Computed properties of TiPdHg2 (P4/mmm)

This crystal was built from ZrHg (P4/mmm) by replacing 50% of the Zr by Pd in an ordered pattern, then replacing Zr by Ti.

Method
We optimised the atoms and lattice with plane-wave r2SCAN in VASP, keeping the symmetry. For comparison we relaxed it with PBEsol (VASP) and the machine-learned potential PET-OMat-S.

Computing times, on virtual CPUs of a shared Intel Xeon server
Method | k-points | One run
r2SCAN (VASP) | 9×9×8 | not given
r2SCAN (GPAW) | 9×9×8 | 3.1 min on 8 CPUs
PBEsol (VASP) | 9×9×8 | not given
r2SCAN+SOC (VASP) | 9×9×8 | not given
TPSS (VASP) | 9×9×8 | not given
MS-PBEl (VASP) | 9×9×8 | not given
PET-OMat-S | n/a | under 1 s on 1 CPU
PBEsol+DMFT (w2dynamics) | 12×12×12 | not given
One run is the wall time to compute the 4-atom cell from scratch, at fixed geometry with those k-points, plus any analysis of its bands, orbitals and charges, which differs between methods. DMFT's k-points and times are for primitive cells, which can have fewer atoms, and one run covers its bands and all the iterations of its loop.

A machine-learned potential finds that this structure, once disturbed, distorts and gains at least 19 meV per atom. r2SCAN tends to overstate a metal's moments. Bulk TiPdHg2 was computed with parallel spins. At its relaxed geometry under PBEsol, the lower of two antiparallel starts ends about 20 meV per magnetic atom lower, so the moment, gap and stability given are not the ground state's. That test may not hold for r2SCAN, which finds much larger moments.

Properties
Formation energy (eV/atom): r2SCAN gives −0.065, PBEsol gives −0.094, PET-OMat-S gives −0.026
Spin moment per atom (μB): r2SCAN gives 0.49, PBEsol gives 0.37
Volume per atom (Å³): r2SCAN gives 18.58, PBEsol gives 17.92, PET-OMat-S gives 18.82
Bulk modulus (GPa): PET-OMat-S gives 108

It has no band gap in r2SCAN. Local-orbital AM05 in the program SIESTA disagrees on the formation energy, giving −0.302 eV/atom. Dynamical mean-field theory (PBEsol+DMFT in w2dynamics; U = 5.1 eV and J = 0.7 eV on Pd d; U = 3.7 eV and J = 0.57 eV on Ti d) describes the paramagnet at 600 K. Such results depend on U and J. The paramagnet is a metal whose quasiparticles are damped, so its mass enhancement is rough. It has a mass enhancement of 2.3 and unscreened d moments of up to 1.4 μB.

Stability
At 0 K, PET-OMat-S finds it unstable, with imaginary vibration in a supercell of 32 atoms (down to 34i cm⁻¹).

Structure
data_TiPdHg2
_symmetry_space_group_name_H-M 'P4/mmm'
_symmetry_Int_Tables_number 123
_cell_length_a 4.193
_cell_length_b 4.193
_cell_length_c 4.229
_cell_angle_alpha 90
_cell_angle_beta 90
_cell_angle_gamma 90
loop_
_atom_site_label
_atom_site_fract_x
_atom_site_fract_y
_atom_site_fract_z
Pd1 0 0 0
Ti1 0.5 0.5 0
Hg1 0 0.5 0.5